Magnetic moments of SrMnCu9P4 (C2/m)

The starting structure is that of BaCu10P4 (C2/m), with the Cu on one of its sites replaced by Mn, and Ba replaced by Sr.

Method
VASP relaxed the atoms and the lattice in PBE, with PBE PAW potentials (P, Mn_pv, Cu, Sr_sv), a 520 eV cutoff, Gaussian smearing of 0.1 eV and 7×3×7 k-points along the computed cell's own vectors. The spins are collinear and spin–orbit coupling is left out, so no moment has an orbital part. An atom's moment is the part within a sphere round it, so the atoms' moments needn't add up to the cell's. In a test, such moments on V to Ni lay typically 0.2 to 0.4 μB from measured ordered moments. In a test, a search of spin orders like the one below ended with antiparallel spins for three in four known antiferromagnets, and with parallel ones for seven in eight ferromagnets.

Computing times, on virtual CPUs of a shared Intel Xeon server
Method | k-points | Work | Runs | Total CPU time
PBE (VASP) | 7×3×7 | 1 cell of 30 atoms, relaxed | 8 | 29 h
A total includes any relaxation, mostly from another method's geometry, and further runs for band edges, spin states, other properties or references, whose cells and meshes can differ.

The PBE formation energy is against the pure elements, each relaxed by the same method, and has no fitted corrections. In a test on known compounds, such values lay typically 0.05 eV per atom from measured enthalpies, and over 0.18 in one case of ten. It doesn't show whether the crystal is stable against other compounds.

Structure
The crystal is monoclinic (C2/m). Its 30-atom cell in extended XYZ format, in Å:
30
Lattice="0 3.8554 0 -0.6335 0 9.6016 11.675 -1.9277 -0.2549" pbc="T T T"
P 8.481 0 9.019
P 8.561 0 4.427
P 5.812 0 1.681
P 2.481 1.928 4.919
P 2.56 1.928 0.328
P -0.263 0 7.132
P 5.229 1.928 7.665
P 11.305 1.928 2.214
Mn 4.877 1.928 5.301
Mn 6.164 0 4.046
Cu 7.5 1.928 7.973
Cu 1.129 0 0.727
Cu 9.912 1.928 8.62
Cu 4.903 1.928 2.748
Cu 7.466 1.928 5.283
Cu 8.917 0 6.717
Cu 10.937 0 0.854
Cu 1.013 0 4.281
Cu 6.077 0 9.16
Cu 3.541 0 1.373
Cu 3.576 0 4.064
Cu 6.138 0 6.599
Cu 0.377 1.928 5.967
Cu 0.104 1.928 8.492
Cu 2.125 1.928 2.629
Cu 10.664 0 3.38
Cu 10.028 1.928 5.066
Cu 4.964 1.928 0.187
Sr 8.257 1.928 1.864
Sr 2.785 0 7.482

Spin moments in μB, in the same order of atoms:
PBE: 0.01 0.01 0.00 −0.01 −0.01 −0.01 0.00 0.01 3.12 −3.12 0.02 0.00 0.00 −0.01 −0.01 −0.02 0.00 0.01 0.00 −0.02 0.01 0.01 0.01 0.00 0.02 −0.01 −0.01 0.00 0.00 0.00

Results
Property | Method and value
Net spin moment of the 30-atom cell | PBE gives 0.00 μB
Formation energy | PBE gives −0.244 eV/atom
Volume | PBE gives 14.39 Å³ per atom

In PBE the state given has antiparallel spins that cancel, and no gap or one of under 0.1 eV. Its spins started with sizes of 4 μB on Mn. The crystal was first relaxed from a start with parallel spins, and one other pattern of signs was then tried at that geometry. That lay 70 meV per atom of Mn below the first state, so it was relaxed in its turn and is the one given. The first had parallel spins, with a net moment of 6.71 μB for this cell. An order that wasn't tried may lie lower. The relaxation kept the symmetry of the atoms and their starting spins. Any distortions of under 0.02 Å were then averaged out.